GdPt2In7 (I4/mmm)

The starting structure is that of CePt2In7 (I4/mmm), with Ce replaced by Gd.

Method
VASP relaxed the atoms and the lattice in PBE+U, with PBE PAW potentials (In_d, Gd, Pt), a 520 eV cutoff, Gaussian smearing of 0.1 eV, U = 6 eV on Gd f and 6×6×6 k-points along the computed cell's own vectors. The spins are collinear and spin–orbit coupling is left out, so no moment has an orbital part. An atom's moment is the part within a sphere round it, so the atoms' moments needn't add up to the cell's. In a test, a search of spin orders like the one below ended with antiparallel spins for three in four known antiferromagnets, and with parallel ones for seven in eight ferromagnets.

Computing times, on virtual CPUs of a shared server
Method | k-points | Work | Runs | Total CPU time
PBE+U (VASP) | 6×6×6 | 1 cell of 10 atoms, relaxed | 7 | 9.2 h
A total includes any relaxation, mostly from another method's geometry, and further runs for band edges, spin states, other properties or references, whose cells and meshes can differ.

The PBE+U formation energy is against the pure elements, each relaxed by the same method, and has no fitted corrections. In a test on known compounds, such values lay typically 0.05 eV per atom from measured enthalpies, and over 0.18 in one case of ten. It doesn't show whether the crystal is stable against other compounds.

Structure
The crystal is tetragonal, I4/mmm (No. 139), with a = 4.656 Å, c = 21.864 Å. These and the sites are of the conventional cell, and the computed one has 10 atoms.

Element | Site | Position | Spin moment in PBE+U (μB)
In | 2a | 0, 0, 0 | −0.02
In | 4d | 0, 1/2, 1/4 | −0.01
In | 8g | 0, 1/2, 0.1062 | −0.01
Gd | 2b | 0, 0, 1/2 | 6.94
Pt | 4e | 0, 0, 0.3259 | −0.01

Results
Property | Method and value
Net spin moment of the 10-atom cell | PBE+U gives 7.13 μB
Formation energy | PBE+U gives −0.465 eV/atom
Volume | PBE+U gives 23.69 Å³ per atom

In PBE+U the state given has parallel spins, and no gap or one of under 0.1 eV. Its spins started with sizes of 7 μB on Gd. The crystal was first relaxed from a start with parallel spins, and two other patterns of signs were then tried at that geometry. The first state is the one given. The nearest other had antiparallel spins that cancel, and lay 2 meV per atom of Gd above it. So small a difference leaves the true order open. The relaxation kept the symmetry of the atoms and their starting spins. Any distortions of under 0.02 Å were then averaged out.